Relaxed structures: BiTaO4

In BiTaO4, one Ta atom in 4 (site 1 of 2) was replaced by Zn or Lu. All runs used one cell of 24 atoms, in which the atoms and the lattice relaxed.

Zn substituting for Ta (site 1 of 2) in BiTaO4 (P-1), 1 in 4, spin-polarized, relaxed in HSE06:
24
Lattice="5.3337 0.045 -0.0094 -0.37 7.8242 0.2725 -0.0314 -1.4411 7.4586" pbc="T T T"
O 1.667 5.308 0.566
O 5.258 1.311 0.993
Bi 3.581 6.468 1.324
O 2.689 0.493 1.358
Ta 3.77 2.528 1.48
O 4.566 4.174 1.626
O 2.052 2.845 2.318
Zn 1.045 4.592 2.519
Bi 1.127 0.83 2.803
O -0.221 6.701 2.989
O 2.672 5.768 3.178
O 4.451 1.938 3.381
O 0.23 4.45 4.382
O 2.345 0.629 4.66
Bi 4.035 5.828 4.732
O 4.893 -0.092 5.187
Ta 3.867 1.711 5.222
O 2.846 3.339 5.32
O 2.403 5.742 6.048
O 0.213 2.343 6.058
Ta 1.211 3.976 6.206
Bi 1.362 -0.371 6.594
O -0.124 5.407 6.639
O 3.246 1.218 7.079

Zn substituting for Ta (site 1 of 2) in BiTaO4 (P-1), 1 in 4, spin-polarized, relaxed in PBEsol:
24
Lattice="5.35 0.0449 -0.0191 -0.3706 7.6887 0.2823 -0.0454 -1.4075 7.4684" pbc="T T T"
O 1.695 5.18 0.593
O 5.209 1.261 0.976
O 2.659 0.534 1.318
Bi 3.621 6.377 1.282
Ta 3.739 2.502 1.476
O 4.567 4.155 1.608
O 2.028 2.85 2.32
Zn 1.023 4.609 2.535
Bi 1.107 0.806 2.812
O -0.156 6.493 2.953
O 2.645 5.726 3.185
O 4.428 1.944 3.361
O 0.299 4.313 4.413
O 2.349 0.643 4.674
Bi 4.003 5.617 4.761
O 4.904 -0.105 5.135
Ta 3.906 1.662 5.212
O 2.932 3.376 5.317
O 0.266 2.213 6.089
O 2.354 5.683 6.142
Ta 1.236 3.891 6.229
Bi 1.35 -0.297 6.622
O -0.171 5.235 6.701
O 3.215 1.242 7.066

Zn substituting for Ta (site 1 of 2) in BiTaO4 (P-1), 1 in 4, spin-polarized, relaxed in r2SCAN:
24
Lattice="5.3557 0.047 -0.0144 -0.3682 7.7336 0.2702 -0.0391 -1.4277 7.4823" pbc="T T T"
O 1.689 5.227 0.578
O 5.236 1.28 0.99
O 2.677 0.513 1.344
Bi 3.622 6.408 1.297
Ta 3.758 2.515 1.477
O 4.583 4.159 1.618
O 2.041 2.855 2.316
Zn 1.034 4.612 2.53
Bi 1.119 0.812 2.81
O -0.162 6.555 2.954
O 2.671 5.728 3.184
O 4.435 1.94 3.378
O 0.282 4.352 4.401
O 2.355 0.633 4.684
Bi 4.024 5.675 4.76
O 4.913 -0.109 5.16
Ta 3.901 1.674 5.221
O 2.916 3.361 5.334
O 0.252 2.249 6.087
O 2.37 5.705 6.112
Ta 1.231 3.91 6.235
Bi 1.359 -0.323 6.618
O -0.159 5.278 6.683
O 3.236 1.225 7.087

Lu substituting for Ta (site 1 of 2) in BiTaO4 (P-1), 1 in 4, relaxed in HSE06:
24
Lattice="5.4513 0.0562 0.0058 -0.3633 7.9311 0.1842 -0.0141 -1.5513 7.5946" pbc="T T T"
O 1.606 5.523 0.438
O 5.242 1.056 1.116
Bi 3.829 6.851 1.266
O 2.714 0.47 1.388
Ta 3.845 2.443 1.502
O 4.733 4.035 1.607
O 2.113 2.895 2.171
Lu 1.121 4.766 2.43
Bi 1.147 0.798 2.92
O -0.1 6.675 2.883
O 2.892 5.91 3.204
O 4.347 1.934 3.477
O 0.22 4.499 4.426
Bi 4.169 5.96 4.806
O 2.522 0.438 4.879
O 5.149 -0.091 5.211
Ta 3.93 1.66 5.311
O 2.805 3.23 5.436
O 0.149 2.387 6.115
O 2.462 5.771 6.075
Ta 1.19 3.972 6.225
O -0.163 5.461 6.646
Bi 1.558 -0.449 6.676
O 3.407 1.041 7.211

Lu substituting for Ta (site 1 of 2) in BiTaO4 (P-1), 1 in 4, relaxed in PBEsol:
24
Lattice="5.4292 0.0594 0.0084 -0.3565 7.8587 0.2405 -0.012 -1.4818 7.5384" pbc="T T T"
O 1.678 5.439 0.515
O 5.259 1.141 1.044
Bi 3.74 6.688 1.249
O 2.712 0.503 1.323
Ta 3.837 2.449 1.5
O 4.65 4.112 1.586
O 2.097 2.846 2.245
Lu 1.082 4.691 2.467
Bi 1.135 0.772 2.925
O -0.158 6.567 2.919
O 2.774 5.892 3.204
O 4.432 1.99 3.439
O 0.25 4.42 4.463
O 2.533 0.529 4.814
Bi 4.122 5.903 4.813
O 5.126 -0.041 5.191
Ta 3.95 1.695 5.288
O 2.883 3.338 5.385
O 0.242 2.327 6.139
O 2.441 5.776 6.143
Ta 1.232 3.96 6.218
Bi 1.483 -0.361 6.711
O -0.125 5.422 6.7
O 3.353 1.175 7.165

Lu substituting for Ta (site 1 of 2) in BiTaO4 (P-1), 1 in 4, relaxed in r2SCAN:
24
Lattice="5.4524 0.0609 0.0079 -0.3562 7.8949 0.2061 -0.0129 -1.523 7.5797" pbc="T T T"
O 1.653 5.482 0.474
O 5.257 1.095 1.083
Bi 3.793 6.769 1.25
O 2.713 0.478 1.355
Ta 3.852 2.452 1.498
O 4.709 4.075 1.601
O 2.111 2.873 2.205
Lu 1.109 4.731 2.448
Bi 1.145 0.783 2.925
O -0.129 6.616 2.902
O 2.836 5.901 3.201
O 4.394 1.958 3.463
O 0.248 4.445 4.444
Bi 4.158 5.923 4.809
O 2.533 0.486 4.86
O 5.147 -0.068 5.214
Ta 3.952 1.674 5.304
O 2.863 3.291 5.418
O 0.206 2.348 6.138
O 2.459 5.78 6.118
Ta 1.22 3.958 6.229
Bi 1.517 -0.403 6.704
O -0.137 5.433 6.677
O 3.39 1.111 7.202
